Relaxed structures: La2Cu3Al

Films of La2Cu3Al with (10-10) faces were cut to different thicknesses. Each has the bulk's composition, and bare surfaces. Indices refer to the conventional cell of the ordered crystal (P63/mmc). The in-plane lattice was held at the bulk's, and all atoms relaxed.

La2Cu3Al (P63/mmc), relaxed in PBEsol:
{"group": "P6_3/mmc", "cell": {"a": 5.551, "c": 8.366}, "sites": [["Al", "2a", 0, 0, 0], ["Cu", "6h", 0.1592, 0.3184, 0.75], ["La", "4f", "1/3", "2/3", 0.0502]]}

The (10-10) surface of La2Cu3Al (P63/mmc), 4.8 Å film, relaxed in r2SCAN:
12
Lattice="5.6387 0 0 0 8.4433 0 0 0 16.2049" pbc="T T F"
La 0 0.25 6.369
La 0 3.972 6.369
Cu 2.819 2.111 6.591
Cu 1.273 6.332 7.769
Cu 4.365 6.332 7.769
Al 2.819 0 8.102
Al 2.819 4.222 8.102
Cu 1.273 2.111 8.436
Cu 4.365 2.111 8.436
Cu 2.819 6.332 9.614
La 0 4.471 9.835
La 0 8.194 9.835

The (10-10) surface of La2Cu3Al (P63/mmc), 4.8 Å film, relaxed in PBEsol:
12
Lattice="5.5512 0 0 0 8.3655 0 0 0 16.2049" pbc="T T F"
La 0 0.269 6.386
La 0 3.914 6.386
Cu 2.776 2.091 6.574
Cu 1.261 6.274 7.747
Cu 4.29 6.274 7.747
Al 2.776 0 8.102
Al 2.776 4.183 8.102
Cu 1.261 2.091 8.458
Cu 4.29 2.091 8.458
Cu 2.776 6.274 9.631
La 0 4.452 9.819
La 0 8.096 9.819

The (10-10) surface of La2Cu3Al (P63/mmc), 9.6 Å film, relaxed in r2SCAN:
24
Lattice="5.6387 0 0 0 8.4433 0 0 0 21.0124" pbc="T T F"
La 0 0.33 6.385
La 0 3.892 6.385
Cu 2.819 2.111 6.772
Cu 1.414 6.332 7.515
Cu 4.224 6.332 7.515
Al 2.819 4.263 8.022
Al 2.819 8.402 8.022
Cu 1.386 2.111 8.787
Cu 4.252 2.111 8.787
La 0 4.612 9.71
Cu 2.819 6.332 9.693
La 0 8.053 9.71
La 2.819 0.391 11.302
Cu 0 2.111 11.319
La 2.819 3.831 11.302
Cu 1.433 6.332 12.226
Cu 4.206 6.332 12.226
Al 0 0.041 12.99
Al 0 4.18 12.99
Cu 1.405 2.111 13.497
Cu 4.234 2.111 13.497
Cu 0 6.332 14.24
La 2.819 4.551 14.627
La 2.819 8.114 14.627

The (10-10) surface of La2Cu3Al (P63/mmc), 9.6 Å film, relaxed in PBEsol:
24
Lattice="5.5512 0 0 0 8.3655 0 0 0 21.0124" pbc="T T F"
La 0 0.356 6.436
La 0 3.827 6.436
Cu 2.776 2.091 6.801
Cu 1.365 6.274 7.537
Cu 4.186 6.274 7.537
Al 2.776 4.224 8.055
Al 2.776 8.324 8.055
Cu 1.346 2.091 8.822
Cu 4.206 2.091 8.822
La 0 4.592 9.73
Cu 2.776 6.274 9.717
La 0 7.957 9.73
La 2.776 0.409 11.283
Cu 0 2.091 11.295
La 2.776 3.774 11.283
Cu 1.43 6.274 12.19
Cu 4.121 6.274 12.19
Al 0 0.041 12.957
Al 0 4.142 12.957
Cu 1.41 2.091 13.475
Cu 4.141 2.091 13.475
Cu 0 6.274 14.212
La 2.776 4.538 14.577
La 2.776 8.01 14.577

The (10-10) surface of La2Cu3Al (P63/mmc), 14.4 Å film, relaxed in r2SCAN:
36
Lattice="5.6387 0 0 0 8.4433 0 0 0 25.8198" pbc="T T F"
La 0 0.325 6.345
La 0 3.897 6.345
Cu 2.819 2.111 6.716
Cu 1.407 6.332 7.492
Cu 4.232 6.332 7.492
Al 2.819 4.268 7.991
Al 2.819 8.397 7.991
Cu 1.411 2.111 8.745
Cu 4.228 2.111 8.745
La 0 4.578 9.666
Cu 2.819 6.332 9.669
La 0 8.087 9.666
La 2.819 0.418 11.268
La 2.819 3.804 11.268
Cu 0 2.111 11.4
Cu 1.326 6.332 12.146
Cu 4.313 6.332 12.146
Al 0 0 12.91
Al 0 4.222 12.91
Cu 1.326 2.111 13.673
Cu 4.313 2.111 13.673
Cu 0 6.332 14.42
La 2.819 4.64 14.552
La 2.819 8.025 14.552
La 0 0.357 16.154
Cu 2.819 2.111 16.15
La 0 3.865 16.154
Cu 1.411 6.332 17.075
Cu 4.228 6.332 17.075
Al 2.819 0.046 17.828
Al 2.819 4.176 17.828
Cu 1.407 2.111 18.328
Cu 4.232 2.111 18.328
Cu 2.819 6.332 19.104
La 0 4.547 19.475
La 0 8.118 19.475

The (10-10) surface of La2Cu3Al (P63/mmc), 14.4 Å film, relaxed in PBEsol:
36
Lattice="5.5512 0 0 0 8.3655 0 0 0 25.8198" pbc="T T F"
La 0 0.348 6.441
La 0 3.834 6.441
Cu 2.776 2.091 6.801
Cu 1.368 6.274 7.55
Cu 4.183 6.274 7.55
Al 2.776 4.227 8.063
Al 2.776 8.322 8.063
Cu 1.356 2.091 8.83
Cu 4.195 2.091 8.83
La 0 4.568 9.721
Cu 2.776 6.274 9.739
La 0 7.981 9.721
La 2.776 0.439 11.286
La 2.776 3.744 11.286
Cu 0 2.091 11.388
Cu 1.339 6.274 12.152
Cu 4.212 6.274 12.152
Al 0 0 12.91
Al 0 4.183 12.91
Cu 1.339 2.091 13.667
Cu 4.212 2.091 13.667
Cu 0 6.274 14.432
La 2.776 4.622 14.534
La 2.776 7.927 14.534
La 0 0.385 16.099
Cu 2.776 2.091 16.081
La 0 3.798 16.099
Cu 1.356 6.274 16.99
Cu 4.195 6.274 16.99
Al 2.776 0.044 17.757
Al 2.776 4.139 17.757
Cu 1.368 2.091 18.27
Cu 4.183 2.091 18.27
Cu 2.776 6.274 19.019
La 0 4.531 19.378
La 0 8.017 19.378
